Relaxed structures: HfSnS2Te2

In strained HfSnS2Te2, one Sn atom in 4 was replaced by Ga or Bi. All runs used one cell of 24 atoms, in which the atoms and the lattice normal to the strained plane relaxed.

HfSnS2Te2 (P3m1), under -0.5% of biaxial strain in the (0001) plane, relaxed in PBE+D3(BJ) (VASP):
{"group": "P3m1", "cell": {"a": 3.774, "c": 12.707}, "sites": [["Hf", "1a", 0, 0, 0.1117], ["S", "1c", "2/3", "1/3", 0.0096], ["S", "1c", "2/3", "1/3", 0.4956], ["Sn", "1b", "1/3", "2/3", 0.6101], ["Te", "1a", 0, 0, 0.762], ["Te", "1b", "1/3", "2/3", 0.261]]}

Ga substituting for Sn in HfSnS2Te2 (P3m1), under -0.5% of biaxial strain in the (0001) plane, 1 in 4, relaxed in PBE+D3(BJ) (VASP):
{"group": "P3m1", "cell": {"a": 7.547, "c": 12.698}, "sites": [["Ga", "1a", 0, 0, 0.588], ["Hf", "1c", "2/3", "1/3", 0.1134], ["Hf", "3d", 0.1669, 0.3339, 0.1122], ["S", "1b", "1/3", "2/3", 0.0095], ["S", "1b", "1/3", "2/3", 0.498], ["S", "3d", 0.3272, 0.1636, 0.4982], ["S", "3d", 0.3337, 0.1669, 0.0109], ["Sn", "3d", 0.5001, 0.0002, 0.6118], ["Te", "1a", 0, 0, 0.2617], ["Te", "1c", "2/3", "1/3", 0.7673], ["Te", "3d", 0.0006, 0.5003, 0.2622], ["Te", "3d", 0.1508, 0.3015, 0.7587]]}

Bi substituting for Sn in HfSnS2Te2 (P3m1), under -0.5% of biaxial strain in the (0001) plane, 1 in 4, relaxed in PBE+D3(BJ) (VASP):
{"group": "P3m1", "cell": {"a": 7.547, "c": 12.789}, "sites": [["Bi", "1a", 0, 0, 0.5955], ["Hf", "1c", "2/3", "1/3", 0.1132], ["Hf", "3d", 0.1668, 0.3336, 0.1121], ["S", "1b", "1/3", "2/3", 0.0111], ["S", "1b", "1/3", "2/3", 0.4987], ["S", "3d", 0.3334, 0.1667, 0.0112], ["S", "3d", 0.3649, 0.1824, 0.4906], ["Sn", "3d", 0.5011, 0.0022, 0.6115], ["Te", "1a", 0, 0, 0.2609], ["Te", "1c", "2/3", "1/3", 0.767], ["Te", "3d", 0.0008, 0.5004, 0.2609], ["Te", "3d", 0.1649, 0.3298, 0.7651]]}
